AuO2 (I41/amd)

This crystal was built from AuO2 (Cmcm; itself made from CuO2 by substitution) by relaxing it anew from the anatase structure.

Structure relaxed by PBE+D3(BJ) in the program Quantum ESPRESSO. Relaxed separately: LDA (GPAW).

Computing times, on virtual CPUs of a shared server
Method | k-points | One run
PBE+D3(BJ) (Quantum ESPRESSO) | 10×10×10 | 76 s on 2 CPUs
LDA (GPAW) | 10×10×10 | not given
r2SCAN (VASP) | 10×10×10 | not given
One run is the wall time to compute the 6-atom cell from scratch, at fixed geometry with those k-points, plus any analysis of its bands, orbitals and charges, which differs between methods.

The density of states is a broadened average over interpolated bands, and can be 20% or more from the value at the Fermi level itself. In PBE+D3(BJ) another structure, of space group P42/mnm, lies 165 meV/atom lower.

Method | Formation energy (eV/atom) | Volume per atom (Å³) | Density of states at E_F (states/eV per atom)
PBE+D3(BJ) | 0.325 | 13.99 | 0.39
LDA | 0.134 | 13.66 | 0.40

It has no band gap in PBE+D3(BJ), and the states at the Fermi level are mainly O p and Au d. In VASP, PBE+D3(BJ) gives a formation energy of 0.285 eV/atom.

The crystal is tetragonal (I41/amd). Its primitive cell in extended XYZ format, in Å:
6
Lattice="-4.1972 0 0 0 4.1972 0 2.0986 -2.0986 -4.7654" pbc="T T T"
Au 0 0 0
Au -2.099 0 -2.383
O -2.099 2.099 -2.741
O -2.099 0 -0.358
O -2.099 0 -4.408
O 0 0 -2.025